Computed properties of V2MoN3 (Immm)

This crystal was derived from Ti2MoN3 (Immm; itself made from TiN by substitution) by replacing Ti by V.

How was it computed?
The geometry is from PBE (420 eV cutoff) under symmetry constraints. Values from the machine-learned potential PET-OMat-S follow a separate relaxation.

Computing times, on virtual CPUs of a shared Intel Xeon (Granite Rapids) server
Method | k-points | One run
PBE | 13×13×13 | 2.1 min on 1 CPU
r2SCAN | 13×13×13 | 2.5 min on 1 CPU
PET-OMat-S | n/a | under 1 s on 1 CPU
One run is the wall time to compute the 6-atom cell from scratch, at fixed geometry with those k-points, plus any analysis of its bands, orbitals and charges, which differs between methods.

A machine-learned potential finds that this structure, once disturbed, distorts and gains at least 77 meV per atom. The density of states is a broadened average over interpolated bands, and can be 20% or more from the value at the Fermi level itself.

Where are the atoms?
{"space_group": "Immm (No. 71)", "abc_angstrom": [2.937, 4.197, 8.985], "angles": [90, 90, 90], "sites": [["N", "2d", 0, 0.5, 0], ["N", "4j", 0.5, 0, 0.1774], ["V", "4i", 0, 0, 0.3417], ["Mo", "2a", 0, 0, 0]]}

What does the calculation predict?
Formation energy (eV/atom): PBE gives −0.653, PET-OMat-S gives −0.751
Volume per atom (Å³): PBE gives 9.23, PET-OMat-S gives 9.26
Density of states at E_F (states/eV per atom): PBE gives 0.85

It has no band gap in PBE, and the states at the Fermi level are mainly V d.

What is known of its stability?
At 0 K, PET-OMat-S finds it unstable, with imaginary vibration at the zone centre (down to 257i cm⁻¹).